Relaxed structures: SnSi5

In SnSi5, one Si atom in 30 (site 8 of 10) was replaced by Ga, Ge or As. All runs used one cell of 36 atoms, in which the atoms and the lattice relaxed.

SnSi5 (started in P1), relaxed in HISS:
{"group": "Cm", "cell": {"a": 17.296, "b": 3.955, "c": 7.929, "beta": 103.35}, "sites": [["Si", "2a", 0.0001, 0.5, 0.2507], ["Si", "2a", 0.0747, 0.5, 0.5354], ["Si", "2a", 0.0818, 0.5, 0.045], ["Si", "2a", 0.1633, 0, 0.0888], ["Si", "2a", 0.2422, 0, 0.8882], ["Si", "2a", 0.2571, 0, 0.3625], ["Si", "2a", 0.3378, 0.5, 0.4117], ["Si", "2a", 0.4196, 0.5, 0.6983], ["Si", "2a", 0.4235, 0.5, 0.2216], ["Si", "2a", 0.4998, 0, 0.7496], ["Sn", "2a", 0.1665, 0, 0.5767], ["Sn", "2a", 0.3337, 0.5, 0.9215]]}

Ga substituting for Si (site 8 of 10) in SnSi5 (P1), 1 in 30, relaxed in r2SCAN:
36
Lattice="-1.8421 -3.9651 7.7696 -6.8859 -1.9772 -7.7617 8.725 -5.9378 -0.0008" pbc="T T T"
Si 1.38 -5.936 -5.818
Si -3.051 -5.942 -4.952
Si -1.766 -3.957 -4.587
Si 2.147 -5.937 -3.604
Si -6.605 -3.966 -3.59
Sn 3.702 -7.936 -3.292
Sn -5.023 -5.937 -3.278
Si -0.855 -3.951 -2.377
Si -0.85 -7.926 -2.343
Si 0.45 -9.912 -1.905
Si 0.446 -5.933 -1.947
Si 0.448 -1.977 -1.923
Si 4.418 -7.921 -0.862
Si -4.306 -5.931 -0.851
Si 4.42 -3.967 -0.869
Sn -2.751 -7.92 -0.604
Sn 5.991 -5.945 -0.595
Sn -2.726 -3.956 -0.606
Si 1.343 -5.942 0.333
Si 1.354 -1.985 0.342
Si 1.353 -9.892 0.367
Si 2.679 -7.903 0.7
Si -6.053 -5.955 0.698
Si 2.685 -3.967 0.697
Si -1.744 -7.915 1.735
Si 6.979 -5.945 1.749
Si -1.721 -3.957 1.724
Si -0.45 -5.933 1.934
Si -0.444 -1.987 1.937
Si 3.813 -7.896 2.797
Si -4.918 -5.961 2.796
Si 5.124 -5.942 3.205
Ga -3.601 -3.965 3.206
Si 0.282 -5.933 4.165
Sn 1.859 -7.906 4.473
Si -2.681 -3.964 5.443

Ga substituting for Si (site 8 of 10) in SnSi5 (P1), 1 in 30, relaxed in PBEsol:
36
Lattice="-1.8342 -3.9476 7.7454 -6.8674 -1.9737 -7.7428 8.7013 -5.9209 -0.0023" pbc="T T T"
Si 1.377 -5.92 -5.805
Si -3.036 -5.927 -4.947
Si -1.762 -3.946 -4.579
Si 2.142 -5.921 -3.596
Si -6.59 -3.955 -3.583
Sn 3.696 -7.916 -3.292
Sn -5.004 -5.919 -3.279
Si -0.852 -3.94 -2.376
Si -0.845 -7.903 -2.34
Si 0.45 -9.882 -1.897
Si 0.445 -5.915 -1.943
Si 0.444 -1.972 -1.913
Si 4.403 -7.898 -0.864
Si -4.296 -5.909 -0.854
Si 4.404 -3.956 -0.868
Sn -2.742 -7.893 -0.605
Sn 5.976 -5.928 -0.591
Sn -2.714 -3.942 -0.607
Si 1.339 -5.923 0.327
Si 1.35 -1.981 0.34
Si 1.351 -9.86 0.362
Si 2.668 -7.877 0.697
Si -6.041 -5.933 0.693
Si 2.673 -3.955 0.697
Si -1.734 -7.889 1.727
Si 6.964 -5.927 1.746
Si -1.714 -3.943 1.719
Si -0.445 -5.913 1.923
Si -0.44 -1.98 1.929
Si 3.811 -7.872 2.781
Si -4.897 -5.938 2.777
Si 5.112 -5.924 3.197
Ga -3.59 -3.949 3.196
Si 0.279 -5.91 4.151
Sn 1.859 -7.876 4.451
Si -2.672 -3.948 5.424

Ge substituting for Si (site 8 of 10) in SnSi5 (P1), 1 in 30, relaxed in r2SCAN:
36
Lattice="-1.8399 -3.9758 7.7604 -6.8649 -1.9912 -7.754 8.703 -5.9646 -0.009" pbc="T T T"
Si 1.378 -5.967 -5.815
Si -3.05 -5.969 -4.948
Si -1.739 -3.984 -4.572
Si 2.149 -5.966 -3.609
Si -6.56 -3.983 -3.597
Sn 3.669 -7.961 -3.288
Sn -5.026 -5.967 -3.282
Si -0.843 -3.978 -2.353
Si -0.843 -7.956 -2.342
Si 0.457 -9.942 -1.936
Si 0.454 -5.965 -1.948
Si 0.456 -1.992 -1.939
Si 4.416 -7.956 -0.87
Si -4.286 -5.966 -0.862
Si 4.415 -3.975 -0.869
Sn -2.752 -7.955 -0.609
Sn 5.947 -5.965 -0.606
Sn -2.747 -3.978 -0.618
Si 1.341 -5.965 0.342
Si 1.345 -1.991 0.348
Si 1.342 -9.94 0.352
Si 2.675 -7.949 0.682
Si -6.03 -5.97 0.688
Si 2.679 -3.978 0.688
Si -1.736 -7.953 1.719
Si 6.966 -5.965 1.72
Si -1.71 -3.976 1.696
Si -0.453 -5.968 1.941
Si -0.453 -1.985 1.944
Si 3.792 -7.923 2.802
Si -4.912 -5.995 2.808
Si 5.125 -5.96 3.191
Ge -3.579 -3.977 3.195
Si 0.305 -5.959 4.154
Sn 1.829 -7.948 4.474
Si -2.672 -3.977 5.454

Ge substituting for Si (site 8 of 10) in SnSi5 (P1), 1 in 30, relaxed in PBEsol:
36
Lattice="-1.836 -3.9652 7.7389 -6.8462 -1.9868 -7.7319 8.6802 -5.949 -0.0103" pbc="T T T"
Si 1.375 -5.952 -5.801
Si -3.035 -5.954 -4.939
Si -1.732 -3.975 -4.56
Si 2.141 -5.951 -3.598
Si -6.546 -3.974 -3.585
Sn 3.662 -7.941 -3.286
Sn -5.008 -5.952 -3.28
Si -0.84 -7.935 -2.334
Si -0.839 -3.968 -2.346
Si 0.455 -9.917 -1.925
Si 0.452 -5.95 -1.939
Si 0.454 -1.988 -1.929
Si 4.4 -7.936 -0.87
Si -4.279 -5.95 -0.861
Si 4.399 -3.964 -0.869
Sn -2.746 -7.934 -0.606
Sn 5.929 -5.949 -0.603
Sn -2.741 -3.968 -0.617
Si 1.337 -5.949 0.341
Si 1.34 -1.986 0.348
Si 1.337 -9.914 0.352
Si 2.663 -7.928 0.681
Si -6.019 -5.955 0.687
Si 2.667 -3.968 0.688
Si -1.729 -7.932 1.716
Si 6.951 -5.949 1.717
Si -1.701 -3.966 1.691
Si -0.451 -5.953 1.933
Si -0.451 -1.98 1.937
Si 3.786 -7.901 2.789
Si -4.895 -5.981 2.795
Si 5.113 -5.945 3.183
Ge -3.568 -3.967 3.187
Si 0.3 -5.942 4.143
Sn 1.826 -7.927 4.454
Si -2.666 -3.966 5.443

Ge substituting for Si (site 8 of 10) in SnSi5 (P1), 1 in 30, relaxed in HISS:
36
Lattice="-1.8276 -3.9588 7.724 -6.8301 -1.9794 -7.7185 8.6579 -5.9385 -0.0056" pbc="T T T"
Si 1.371 -5.938 -5.787
Si -3.04 -5.939 -4.921
Si -1.734 -3.964 -4.548
Si 2.143 -5.939 -3.59
Si -6.521 -3.964 -3.581
Sn 3.648 -7.923 -3.268
Sn -5 -5.938 -3.265
Si -0.841 -7.918 -2.327
Si -0.841 -3.959 -2.338
Si 0.455 -9.896 -1.926
Si 0.453 -5.937 -1.938
Si 0.454 -1.982 -1.93
Si 4.4 -7.92 -0.867
Si -4.257 -5.938 -0.861
Si 4.399 -3.958 -0.866
Sn -2.735 -7.918 -0.605
Sn 5.917 -5.938 -0.6
Sn -2.732 -3.959 -0.615
Si 1.337 -5.938 0.34
Si 1.339 -1.982 0.345
Si 1.338 -9.895 0.351
Si 2.665 -7.913 0.68
Si -5.994 -5.941 0.683
Si 2.668 -3.96 0.685
Si -1.729 -7.917 1.71
Si 6.927 -5.939 1.713
Si -1.704 -3.959 1.687
Si -0.449 -5.941 1.932
Si -0.449 -1.977 1.935
Si 3.769 -7.889 2.795
Si -4.889 -5.966 2.798
Si 5.096 -5.933 3.181
Ge -3.563 -3.959 3.183
Si 0.31 -5.933 4.135
Sn 1.82 -7.912 4.456
Si -2.659 -3.959 5.429

As substituting for Si (site 8 of 10) in SnSi5 (P1), 1 in 30, relaxed in r2SCAN:
36
Lattice="-1.8366 -3.9587 7.7654 -6.8197 -2.0247 -7.7728 8.6499 -5.9739 -0.0359" pbc="T T T"
Si -3.034 -5.997 -4.985
Si -1.713 -4.023 -4.586
Si 2.127 -5.988 -3.645
Si -6.507 -4.005 -3.619
Sn 3.648 -7.975 -3.318
Sn -4.99 -5.997 -3.305
Si -0.837 -7.976 -2.379
Si -0.834 -4.001 -2.363
Si 0.465 -9.956 -1.988
Si 0.454 -5.99 -1.969
Si 0.463 -2.018 -1.959
Si 4.384 -7.967 -0.898
Si -4.27 -5.991 -0.88
Si 4.383 -3.976 -0.878
Sn -2.731 -7.976 -0.631
Sn 5.903 -5.973 -0.631
Sn -2.749 -3.994 -0.634
Si 1.323 -9.964 0.31
Si 1.325 -5.97 0.328
Si 1.319 -1.996 0.34
Si 2.644 -7.971 0.65
Si -6.014 -5.983 0.664
Si 2.648 -3.985 0.677
Si -1.726 -7.967 1.7
Si 6.932 -5.96 1.692
Si -1.686 -3.978 1.67
Si -0.46 -9.955 1.912
Si -0.457 -5.984 1.939
Si -0.457 -1.973 1.953
Si 3.753 -7.888 2.773
Si -4.902 -6.043 2.782
Si 5.108 -5.95 3.171
As -3.563 -3.979 3.192
Si 0.306 -5.96 4.139
Sn 1.812 -7.962 4.469
Si -2.64 -3.96 5.483

As substituting for Si (site 8 of 10) in SnSi5 (P1), 1 in 30, relaxed in PBEsol:
36
Lattice="-1.8311 -3.9449 7.7415 -6.7976 -2.0215 -7.7504 8.6227 -5.9577 -0.0384" pbc="T T T"
Si -3.018 -5.982 -4.977
Si -1.704 -4.014 -4.573
Si 2.117 -5.972 -3.637
Si -6.485 -3.995 -3.609
Sn 3.642 -7.952 -3.315
Sn -4.967 -5.982 -3.301
Si -0.834 -7.955 -2.375
Si -0.831 -3.991 -2.356
Si 0.464 -9.928 -1.983
Si 0.452 -5.975 -1.96
Si 0.462 -2.015 -1.951
Si 4.364 -7.945 -0.898
Si -4.262 -5.976 -0.878
Si 4.364 -3.964 -0.876
Sn -2.722 -7.953 -0.63
Sn 5.883 -5.955 -0.63
Sn -2.743 -3.983 -0.633
Si 1.316 -9.937 0.304
Si 1.319 -5.953 0.326
Si 1.313 -1.992 0.339
Si 2.627 -7.95 0.648
Si -6.003 -5.966 0.663
Si 2.632 -3.975 0.677
Si -1.717 -7.944 1.693
Si 6.915 -5.942 1.684
Si -1.676 -3.967 1.663
Si -0.458 -9.926 1.9
Si -0.455 -5.967 1.93
Si -0.455 -1.966 1.946
Si 3.747 -7.867 2.757
Si -4.881 -6.024 2.768
Si 5.094 -5.932 3.159
As -3.55 -3.967 3.18
Si 0.305 -5.942 4.125
Sn 1.812 -7.94 4.449
Si -2.631 -3.948 5.466
